Relaxed structures: LuRu2Si2

One point defect at a time was put into LuRu2Si2: Lu-on-Ru antisite; Lu vacancy; Ru-on-Lu antisite. The perfect cell has 25 atoms. Its lattice was held, and the atoms relaxed.

A neutral Lu-on-Ru antisite in LuRu2Si2 (I4/mmm), 25-atom cell, relaxed in PBE:
{"group": "I-4", "cell": {"a": 9.295, "c": 9.479}, "sites": [["Lu", "2b", 0, 0, 0.5], ["Lu", "2d", 0, 0.5, 0.75], ["Lu", "8g", 0.0995, 0.7076, 0.0098], ["Ru", "2c", 0, 0.5, 0.25], ["Ru", "8g", 0.097, 0.2051, 0.7524], ["Ru", "8g", 0.0979, 0.1995, 0.2468], ["Si", "4e", 0, 0, 0.127], ["Si", "8g", 0.1006, 0.7025, 0.3664], ["Si", "8g", 0.1081, 0.7201, 0.615]]}

A neutral Lu vacancy in LuRu2Si2 (I4/mmm), 25-atom cell, relaxed in PBE:
{"group": "I4/m", "cell": {"a": 9.295, "c": 9.479}, "sites": [["Lu", "8h", 0.0995, 0.7001, 0.5], ["Ru", "4d", 0, 0.5, 0.25], ["Ru", "16i", 0.0993, 0.1995, 0.2522], ["Si", "4e", 0, 0, 0.3704], ["Si", "16i", 0.1005, 0.7011, 0.1302]]}

A neutral Ru-on-Lu antisite in LuRu2Si2 (I4/mmm), 25-atom cell, relaxed in PBE:
25
Lattice="-6.2352 2.0784 4.7397 -2.0784 -6.2352 -4.7397 6.2352 -2.0784 4.7397" pbc="T T T"
Ru -2.117 -4.187 -2.398
Ru -0.023 -6.229 -2.296
Ru -7.494 -4.24 -0.002
Lu -4.208 -4.153 -0.002
Lu -0.084 -4.178 -0.002
Si 2.073 -6.227 1.194
Si -6.279 -2.109 1.235
Si -2.127 -2.102 1.226
Si 2.04 -2.03 1.247
Ru -0.023 -6.229 2.292
Ru -2.108 0.004 2.349
Ru -2.117 -4.187 2.395
Ru 2.032 -4.146 2.354
Ru -4.204 -2.068 2.383
Ru -0.044 -2.067 2.356
Si -0.044 -4.188 3.502
Si 4.108 -4.181 3.51
Si -4.162 -4.149 3.543
Si -4.196 0.048 3.49
Si -0.047 -0.003 3.516
Lu 2 -2.068 4.738
Lu -2.1 -2.036 4.738
Si -0.047 -0.003 5.96
Ru -0.044 -2.067 7.12
Ru -2.108 0.004 7.127
